Crystal record: W4Al4BiSb3 (Imm2)

W4Al4BiSb3 was built from WAlBi (I4mm; itself made from WSi2 by substitution) by replacing 75% of the Bi by Sb in an ordered pattern.

We optimised the atoms and lattice with plane-wave PBE in VASP, keeping the symmetry. For comparison we relaxed it with the machine-learned potential PET-OMat-S.

Computing times, on virtual CPUs of a shared server
Method | k-points | One run
PBE (VASP) | 7×7×7 | 3 min on 4 CPUs
PET-OMat-S | n/a | under 1 s on 1 CPU
One run is the wall time to compute the 12-atom cell from scratch, at fixed geometry with those k-points, plus any analysis of its bands, orbitals and charges, which differs between methods.

The density of states is a broadened average over interpolated bands, and can be 20% or more from the value at the Fermi level itself.

data_W4Al4BiSb3
_symmetry_space_group_name_H-M 'Imm2'
_symmetry_Int_Tables_number 44
_cell_length_a 4.942
_cell_length_b 9.888
_cell_length_c 8.726
_cell_angle_alpha 90
_cell_angle_beta 90
_cell_angle_gamma 90
loop_
_atom_site_label
_atom_site_fract_x
_atom_site_fract_y
_atom_site_fract_z
Al1 0 0.5 0.3451
Al2 0 0 0.3378
Al3 0 0.253 0.8421
W1 0 0.2535 0.4939
W2 0.5 0 0.492
W3 0 0 0.0027
Sb1 0 0.2505 0.1615
Sb2 0.5 0 0.1631
Bi1 0 0 0.6642

Property | PBE | PET-OMat-S
Formation energy (eV/atom) | 0.213 | 0.219
Volume per atom (Å³) | 17.77 | 17.78
Bulk modulus (GPa) | n/a | 145
Density of states within 0.4 eV of E_F (states/eV per atom) | 0.23 | n/a

It has no band gap in PBE, and the states at the Fermi level are mainly W d.

At 0 K, PET-OMat-S finds no imaginary vibration in a supercell of 24 atoms. In PBE it is unstable against its elements.